Relaxed structures: Cd4HgO5

In Cd4HgO5, every Cd atom was replaced by Mg or Zn. Each began in the structure of Cd4HgO5, and the atoms and the lattice relaxed within its symmetry.

Cd4HgO5 (C2/m), relaxed in AM05 (SIESTA):
{"group": "C2/m", "cell": {"a": 11.119, "b": 3.348, "c": 8.216, "beta": 119.63}, "sites": [["Cd", "4i", 0.0979, 0.5, 0.3988], ["Cd", "4i", 0.2021, 0, 0.7983], ["Hg", "2a", 0, 0, 0], ["O", "2c", 0, 0, 0.5], ["O", "4i", 0.1046, 0.5, 0.8953], ["O", "4i", 0.2019, 0, 0.3056]]}

Mg4HgO5 (C2/m), relaxed in PBEsol (VASP):
{"group": "C2/m", "cell": {"a": 10.259, "b": 3.065, "c": 7.656, "beta": 119.95}, "sites": [["Hg", "2a", 0, 0, 0], ["Mg", "4i", 0.0953, 0.5, 0.4016], ["Mg", "4i", 0.2009, 0, 0.7912], ["O", "2c", 0, 0, 0.5], ["O", "4i", 0.1135, 0.5, 0.8766], ["O", "4i", 0.2078, 0, 0.3193]]}

Mg4HgO5 (C2/m), relaxed in AM05 (SIESTA):
{"group": "C2/m", "cell": {"a": 10.323, "b": 3.086, "c": 7.672, "beta": 119.97}, "sites": [["Hg", "2a", 0, 0, 0], ["Mg", "4i", 0.0951, 0.5, 0.4003], ["Mg", "4i", 0.2024, 0, 0.7937], ["O", "2c", 0, 0, 0.5], ["O", "4i", 0.1136, 0.5, 0.8801], ["O", "4i", 0.2073, 0, 0.318]]}

Zn4HgO5 (C2/m), unstable to distortion according to a learned potential, relaxed in PBEsol (VASP):
{"group": "C2/m", "cell": {"a": 10.159, "b": 3.034, "c": 7.916, "beta": 117.4}, "sites": [["Hg", "2a", 0, 0, 0], ["O", "2c", 0, 0, 0.5], ["O", "4i", 0.1009, 0.5, 0.8583], ["O", "4i", 0.21, 0, 0.3204], ["Zn", "4i", 0.0989, 0.5, 0.4026], ["Zn", "4i", 0.1897, 0, 0.7707]]}

Zn4HgO5 (C2/m), unstable to distortion according to a learned potential, relaxed in AM05 (SIESTA):
{"group": "C2/m", "cell": {"a": 10.249, "b": 3.057, "c": 7.754, "beta": 119.49}, "sites": [["Hg", "2a", 0, 0, 0], ["O", "2c", 0, 0, 0.5], ["O", "4i", 0.1103, 0.5, 0.8725], ["O", "4i", 0.2073, 0, 0.3185], ["Zn", "4i", 0.0965, 0.5, 0.4031], ["Zn", "4i", 0.1983, 0, 0.7862]]}
